Trigonal Zr2PdNi3Al2 from first principles

The starting structure is a calculated one from the Open Quantum Materials Database.

We optimised the atoms and lattice with plane-wave r2SCAN in our DFT code, keeping the symmetry. For comparison we relaxed it with the hybrid HSE06 (our DFT code) and PBEsol (our DFT code).

Computing times, on virtual CPUs of a shared AMD EPYC server
Method | k-points | One run
r2SCAN (our DFT code) | 11×11×5 | 1.9 min on 1 CPU
PBEsol (our DFT code) | 11×11×5 | 61 s on 1 CPU
OFR2 (VASP) | 11×11×5 | not given
r2SCAN+SOC (our DFT code) | 11×11×5 | 2.3 min on 2 CPUs
HSE06 (our DFT code) | 9×9×4 | 97 s on 6 CPUs
HISS (our DFT code) | 9×9×4 | 1.8 min on 6 CPUs
One run is the wall time to compute the 8-atom cell from scratch, at fixed geometry with those k-points, plus any analysis of its bands, orbitals and charges, which differs between methods.

The properties listed below are for a state with no moment on Ni. The resistivity is only the part that phonons cause in a perfect, ordered crystal, by the Boltzmann equation with harmonic phonons and no thermal expansion. In tests, half of 74 compounds measured 1.1 to 2 times r2SCAN's value, or 1.2 to 2.1 times PBEsol's, in part from their defects. A quarter measured more, carbides often several times as much, and a few about a third less than was computed. The mean over directions is the inverse of the mean conductivity, and is near a polycrystal's value. HSE06 tends to make a metal's bands too wide and its moments too large, so a GGA is often nearer to measurement.

The crystal is trigonal (P3m1). Its primitive cell in extended XYZ format, in Å:
8
Lattice="4.1229 0 0 -2.0614 3.5705 0 0 0 8.232" pbc="T T T"
Al 2.061 1.19 1.993
Al 2.061 1.19 5.948
Ni 0 0 2.65
Ni 0 0 5.346
Ni 0 2.38 1.324
Zr 0 0 0.005
Zr 0 2.38 3.96
Pd 0 2.38 6.799

At 0 K, r2SCAN finds no imaginary vibration in a supercell of 256 atoms.

Property | Method and value
Formation energy (eV/atom) | r2SCAN gives −0.685, HSE06 gives −0.728, PBEsol gives −0.685
Volume per atom (Å³) | r2SCAN gives 15.15, HSE06 gives 15.09, PBEsol gives 14.90
Resistivity from phonons at 300 K (mean over directions), in μΩ cm | r2SCAN gives 27.3, PBEsol gives 25.0
Bulk modulus (GPa) | PBEsol gives 162

It has no band gap in r2SCAN. It has none in HSE06 or HISS either. The force field EAM disagrees on the bulk modulus, giving 115 GPa.